Relaxed structures: Ge3Sn

Films of Ge3Sn with (010) faces were cut to different thicknesses. Hydrogen caps every broken bond. Indices refer to the conventional cell of the ordered crystal (P21/m). The in-plane lattice was held at the bulk's, and all atoms relaxed.

Ge3Sn (P21/m), relaxed in PBEsol (GPAW):
{"group": "P2_1/m", "cell": {"a": 6.874, "b": 4.116, "c": 7.253, "beta": 90.08}, "sites": [["Ge", "2e", 0.0689, 0.25, 0.5695], ["Ge", "2e", 0.4335, 0.25, 0.5788], ["Ge", "2e", 0.4552, 0.75, 0.0893], ["Sn", "2e", 0.0744, 0.75, 0.1012]]}

The (010) surface of Ge3Sn (P21/m), 4.1 Å film, hydrogen-capped, relaxed in PBEsol (GPAW):
16
Lattice="7.2529 0 0 -0.0092 6.8739 0 0 0 17.6999" pbc="T T F"
H 7.114 6.849 6.305
H 3.605 3.42 6.608
H 0.01 3.707 6.621
H 3.933 6.79 6.627
Sn 0.678 0.493 7.74
Ge 0.678 3.105 7.901
Ge 2.978 3.935 7.946
Ge 3.081 6.389 7.874
Ge 4.163 0.485 9.826
Ge 4.266 2.939 9.754
Ge 6.566 3.769 9.799
Sn 6.566 6.381 9.96
H 3.311 0.084 11.073
H 7.233 3.166 11.078
H 3.639 3.454 11.092
H 0.13 0.025 11.395

The (010) surface of Ge3Sn (P21/m), 6.2 Å film, hydrogen-capped, relaxed in PBEsol (GPAW):
20
Lattice="7.2529 0 0 -0.0092 6.8739 0 0 0 19.7579" pbc="T T F"
H 7.134 0.01 6.17
H 3.585 3.381 6.646
H 0 3.733 6.665
H 3.945 6.751 6.672
Sn 0.639 0.466 7.653
Ge 0.649 3.076 7.932
Ge 3.038 6.36 7.887
Ge 2.968 3.896 7.991
Ge 4.085 0.438 9.879
Ge 4.209 2.929 9.879
Ge 6.567 3.734 9.879
Sn 6.513 6.367 9.879
Ge 0.649 3.076 11.826
Ge 2.968 3.896 11.767
Ge 3.038 6.36 11.871
Sn 0.639 0.466 12.105
H 3.585 3.381 13.112
H 0 3.733 13.092
H 3.945 6.751 13.086
H 7.134 0.01 13.588

The (010) surface of Ge3Sn (P21/m), 8.2 Å film, hydrogen-capped, relaxed in PBEsol (GPAW):
24
Lattice="7.2529 0 0 -0.0092 6.8739 0 0 0 21.8159" pbc="T T F"
H 7.239 0.086 6.057
H 3.614 3.402 6.685
H 0.024 3.799 6.706
H 4.02 6.756 6.707
Sn 0.685 0.502 7.58
Ge 3.073 6.393 7.902
Ge 0.672 3.102 7.954
Ge 2.989 3.93 8.023
Sn 6.553 6.395 9.795
Ge 4.13 0.47 9.897
Ge 4.217 2.969 9.925
Ge 6.596 3.759 9.912
Ge 0.647 3.115 11.904
Ge 3.026 3.904 11.891
Ge 3.114 6.404 11.919
Sn 0.691 0.479 12.021
Ge 4.254 2.944 13.793
Ge 4.171 0.481 13.914
Ge 6.572 3.772 13.862
Sn 6.559 6.372 14.235
H 3.224 0.118 15.109
H 7.22 3.075 15.11
H 3.629 3.472 15.131
H 0.005 6.788 15.759
